Relaxed structures: ZrTiFeAl3

In ZrTiFeAl3, every Ti atom was replaced by Y or Ta. Each began in the structure of ZrTiFeAl3, and the atoms and the lattice relaxed within its symmetry.

ZrTiFeAl3 (R3m), spin-polarized, relaxed in AM05 (VASP):
{"group": "R3m", "cell": {"a": 5.151, "c": 12.167}, "sites": [["Al", "9b", 0.1672, 0.3343, 0.8336], ["Fe", "3a", 0, 0, 0.0001], ["Ti", "3a", 0, 0, 0.3718], ["Zr", "3a", 0, 0, 0.6272]]}

ZrTiFeAl3 (R3m), spin-polarized, relaxed in rMS-RPBEl (VASP):
{"group": "R3m", "cell": {"a": 5.196, "c": 12.449}, "sites": [["Al", "9b", 0.167, 0.3339, 0.8336], ["Fe", "3a", 0, 0, 0.0002], ["Ti", "3a", 0, 0, 0.3722], ["Zr", "3a", 0, 0, 0.6267]]}

ZrTiFeAl3 (R3m), spin-polarized, relaxed in LDA (SIESTA):
{"group": "R3m", "cell": {"a": 5.098, "c": 12.038}, "sites": [["Al", "9b", 0.1672, 0.3344, 0.8336], ["Fe", "3a", 0, 0, 0], ["Ti", "3a", 0, 0, 0.3715], ["Zr", "3a", 0, 0, 0.6277]]}

YZrFeAl3 (R3m), spin-polarized, relaxed in PBEsol (our DFT code):
{"group": "R3m", "cell": {"a": 5.352, "c": 12.673}, "sites": [["Al", "9b", 0.0024, 0.5012, 0.4993], ["Fe", "3a", 0, 0, 0.9995], ["Y", "3a", 0, 0, 0.3739], ["Zr", "3a", 0, 0, 0.6286]]}

YZrFeAl3 (R3m), spin-polarized, relaxed in AM05 (VASP):
{"group": "R3m", "cell": {"a": 5.353, "c": 12.677}, "sites": [["Al", "9b", 0.0024, 0.5012, 0.4994], ["Fe", "3a", 0, 0, 0.9996], ["Y", "3a", 0, 0, 0.3739], ["Zr", "3a", 0, 0, 0.6284]]}

YZrFeAl3 (R3m), spin-polarized, relaxed in HSE06 (our DFT code) (doubtful):
{"group": "R3m", "cell": {"a": 5.452, "c": 13.004}, "sites": [["Al", "9b", 0.0024, 0.5012, 0.4997], ["Fe", "3a", 0, 0, 0.9984], ["Y", "3a", 0, 0, 0.375], ["Zr", "3a", 0, 0, 0.6276]]}

ZrTaFeAl3 (R3m), spin-polarized, relaxed in PBEsol (our DFT code):
{"group": "R3m", "cell": {"a": 5.137, "c": 12.177}, "sites": [["Al", "9b", 0.1673, 0.3347, 0.8339], ["Fe", "3a", 0, 0, 0.0006], ["Ta", "3a", 0, 0, 0.3726], ["Zr", "3a", 0, 0, 0.625]]}

ZrTaFeAl3 (R3m), spin-polarized, relaxed in AM05 (VASP):
{"group": "R3m", "cell": {"a": 5.137, "c": 12.169}, "sites": [["Al", "9b", 0.1673, 0.3347, 0.8339], ["Fe", "3a", 0, 0, 0.0006], ["Ta", "3a", 0, 0, 0.3725], ["Zr", "3a", 0, 0, 0.6252]]}

ZrTaFeAl3 (R3m), spin-polarized, relaxed in rMS-RPBEl (VASP):
{"group": "R3m", "cell": {"a": 5.174, "c": 12.383}, "sites": [["Al", "9b", 0.1672, 0.3344, 0.8339], ["Fe", "3a", 0, 0, 0.0006], ["Ta", "3a", 0, 0, 0.373], ["Zr", "3a", 0, 0, 0.6247]]}

ZrTaFeAl3 (R3m), spin-polarized, relaxed in HSE06 (our DFT code):
{"group": "R3m", "cell": {"a": 5.191, "c": 12.428}, "sites": [["Al", "9b", 0.1674, 0.3348, 0.8337], ["Fe", "3a", 0, 0, 0.0006], ["Ta", "3a", 0, 0, 0.3734], ["Zr", "3a", 0, 0, 0.6248]]}

ZrTaFeAl3 (R3m), spin-polarized, relaxed in LDA (SIESTA):
{"group": "R3m", "cell": {"a": 5.09, "c": 12.02}, "sites": [["Al", "9b", 0.1674, 0.3348, 0.8339], ["Fe", "3a", 0, 0, 0.0006], ["Ta", "3a", 0, 0, 0.3723], ["Zr", "3a", 0, 0, 0.6254]]}
